Crystal record: Mg4CdNiO6 (P2/m)

This crystal was built from Mg4CdZnO6 (P2/m; itself made from Mg2ZnO3 by substitution) by replacing Zn by Ni.

Quantum ESPRESSO relaxed the cell in LDA, with GBRV 1.5 ultrasoft LDA pseudopotentials, cutoffs of 45 Ry for the orbitals and 360 Ry for the density, and Gaussian smearing of 0.02 eV. That geometry also served for mBJ (VASP). A copy was also relaxed with the machine-learned potential PET-OMat-S.

Computing times, on virtual CPUs of a shared server
Method | k-points | One run
LDA (Quantum ESPRESSO) | 5×8×3 | 2.9 min on 4 CPUs
mBJ (VASP) | 5×8×3 | not given
PET-OMat-S | n/a | under 1 s on 1 CPU
One run is the wall time to compute the 12-atom cell from scratch, at fixed geometry with those k-points, plus any analysis of its bands, orbitals and charges, which differs between methods.

The spins were started parallel, and another order may lie lower.

Property | Method and value
Band gap (eV) | LDA gives 0.83, mBJ gives 4.58
Formation energy (eV/atom) | LDA gives −2.315
Spin moment per atom (μB) | LDA gives 0.17, mBJ gives 0.17
Volume per atom (Å³) | LDA gives 9.58, PET-OMat-S gives 10.30
Bulk modulus (GPa) | PET-OMat-S gives 146
Harmonic-mean electron mass (m_e) | LDA gives 2.098

In LDA the valence edge is mainly Ni d; the conduction edge is mainly Ni d. In VASP, LDA gives a band gap of 0.91 eV.

At 0 K, PET-OMat-S finds no imaginary vibration in a supercell of 48 atoms.

The crystal is monoclinic (P2/m). Its primitive cell in POSCAR format:
Mg4CdNiO6
1.0
5.1935 0 0.0083
0 2.9995 0
0.0118 0 7.3786
O Mg Ni Cd
6 4 1 1
Direct
0.3201 0 0.1886
0.1481 0.5 0.8254
0 0 0.5
0.8519 0.5 0.1746
0.6799 0 0.8114
0.5 0.5 0.5
0.3299 0 0.6623
0.1658 0.5 0.3383
0.8342 0.5 0.6617
0.6701 0 0.3377
0 0 0
0.5 0.5 0

Mg has 6 O at 2.03 to 2.14 Å; Cd has 6 O at 2.24 to 2.25 Å; Ni has 6 O at 2.12 to 2.17 Å.